Fe2Co2Ni3 (Cmmm)

The starting structure is a calculated one from the Alexandria database (agm005554574).

The geometry is from r2SCAN (our DFT code, 500 eV cutoff) under symmetry constraints. Single-point runs followed with the hybrid HSE06 (our DFT code). Values from PBEsol (our DFT code) and the machine-learned potential SevenNet-0 follow a separate relaxation.

Computing times, on virtual CPUs of a shared AMD EPYC server
Method | k-points | One run
r2SCAN (our DFT code) | 15×9×9 | 2.6 min on 2 CPUs
r2SCAN (VASP) | 15×9×9 | not given
PBEsol (our DFT code) | 15×9×9 | 2.8 min on 1 CPU
r2SCAN+rVV10 (our DFT code) | 15×9×9 | 60 s on 2 CPUs
HSE06 (our DFT code) | 12×7×7 | 51 s on 16 CPUs
RPA@PBEsol (VASP) | n/a | not given
SevenNet-0 | n/a | under 1 s on 1 CPU
PBEsol+DMFT (w2dynamics) | 14×10×10 | not given
One run is the wall time to compute the 7-atom cell from scratch, at fixed geometry with those k-points, plus any analysis of its bands, orbitals and charges, which differs between methods. The RPA's time for a cell covers about twenty starts of its program, on the primitive cell and several k-meshes, which count as one run. DMFT's k-points and times are for primitive cells, which can have fewer atoms, and one run covers its bands and all the iterations of its loop.

A machine-learned potential finds that this structure, once disturbed, distorts and gains at least 50 meV per atom. r2SCAN tends to overstate a metal's moments. HSE06 tends to make a metal's bands too wide and its moments too large, so a GGA is often nearer to measurement. The density of states is a broadened average over interpolated bands, and can be 20% or more from the value at the Fermi level itself. Bulk Fe2Co2Ni3 was computed with parallel spins. At its relaxed geometry under PBEsol, the lower of two antiparallel starts ends about 30 meV per magnetic atom higher, and no other order was tried.

The crystal is orthorhombic, Cmmm (No. 65), with a = 3.786 Å, b = 16.782 Å, c = 2.433 Å. Its sites are Fe 4i (0, 0.0735, 0); Co 4i (0, 0.2137, 0); Ni 2c (0, 1/2, 1/2), 4j (0, 0.3513, 1/2).

Property | r2SCAN | HSE06 | PBEsol | SevenNet-0
Formation energy (eV/atom) | −0.034 | n/a | 0.023 | 0.055
Spin moment per atom (μB) | 1.62 | 1.69 | 1.48 | n/a
Volume per atom (Å³) | 11.04 | n/a | 10.73 | 11.02
Density of states at E_F (states/eV per atom) | 0.50 | 0.36 | 0.72 | n/a

It has no band gap in r2SCAN, and the states at the Fermi level are mainly Ni d, Fe d and Co d. It has none in HSE06 either. Dynamical mean-field theory (PBEsol+DMFT in w2dynamics; U = 7.3 eV and J = 0.88 eV on Co d; U = 6.6 eV and J = 0.82 eV on Fe d; U = 8.5 eV and J = 0.93 eV on Ni d) describes the paramagnet at 600 K. Such results depend on U and J. The paramagnet is a bad metal, in which d electrons of Fe scatter too strongly to form quasiparticles, so it has no mass enhancement. It has unscreened d moments of up to 2.3 μB.

At 0 K, SevenNet-0 finds it unstable, with imaginary vibration at the zone centre (down to 64i cm⁻¹). The RPA's numerical error is about 5 meV per atom in a crystal with a clear gap and 15 in one without (40 in a magnetic metal), or at times three times that, so it doesn't resolve smaller differences. Its formation energies count from magnetic elements whose own energies can be 0.1 to 0.2 eV per atom off. In RPA@PBEsol (VASP), at the r2SCAN geometry and so with some strain energy, this crystal's formation energy from the elements is −0.003 eV/atom.